Relaxed structures: MnNiP2S6

One point defect at a time was put into MnNiP2S6: Mn-on-P antisite; S vacancy (site 2 of 3). The perfect cell has 30 atoms. Its lattice was held, and the atoms relaxed.

A neutral Mn-on-P antisite in MnNiP2S6 (C2), 30-atom cell, spin-polarized, relaxed in rev-vdW-DF2 (VASP):
30
Lattice="1.004 -5.1007 6.3238 1.004 5.1007 6.3238 -7.8212 0 6.3238" pbc="T T T"
Mn -0.03 -0.007 1.779
S -0.057 0.051 4.404
S 0.005 3.47 4.935
S 0.095 -3.392 4.986
S -5.898 -0.024 4.997
P -1.996 0.001 5.08
P -1.872 -0.002 7.295
S -0.833 -1.686 7.799
S -3.861 -0.072 7.806
S -0.964 1.761 7.781
S -4.941 -1.701 11.025
S -1.88 -0.058 11.011
S -4.836 1.752 11.002
S -1.991 3.343 11.047
S -2.029 -3.356 11.059
P -3.881 -0.002 11.45
Ni -0.966 -1.656 12.595
Mn -0.933 1.668 12.619
Mn -6.743 1.752 12.624
Ni -3.895 3.37 12.622
Mn -3.927 -3.39 12.653
Ni -6.669 -1.771 12.689
P -3.873 -0.002 13.655
S -2.858 -1.731 14.117
S -5.875 -0.032 14.116
S -0.168 -0.044 14.126
S -2.9 1.739 14.134
S -5.714 -3.265 14.172
S -5.68 3.288 14.157
P -5.835 -0.003 18.458

A neutral S vacancy (site 2 of 3) in MnNiP2S6 (C2), 30-atom cell, spin-polarized, relaxed in rev-vdW-DF2 (VASP):
29
Lattice="1.004 -5.1007 6.3238 1.004 5.1007 6.3238 -7.8212 0 6.3238" pbc="T T T"
P -0.013 -0.009 1.146
S 0.075 -3.334 4.819
S -0.065 3.369 4.824
P -1.801 0.026 4.94
Ni -4.857 -1.679 6.326
P -1.866 0.001 7.142
S -3.867 -0.023 7.74
S -0.856 -1.675 7.766
S -1.001 1.754 7.787
S -3.947 -3.334 7.9
S -3.862 3.407 7.905
S -6.733 -1.663 7.989
S -6.786 1.671 7.996
S -2.031 -3.327 11.145
S -1.924 -0.055 11.084
S -4.91 1.717 11.101
S -2.035 3.418 11.087
S -4.843 5.031 11.118
S -5.006 -1.709 11.164
P -3.908 0.002 11.572
Mn -3.905 -3.381 12.642
Ni -1.004 -1.718 12.615
Mn -0.985 1.754 12.593
Ni -6.605 -1.892 12.814
Mn -6.721 1.823 12.827
P -3.882 0.009 13.771
S -5.906 -0.08 14.183
S -0.002 -0.033 14.216
P -5.83 -0.015 17.911
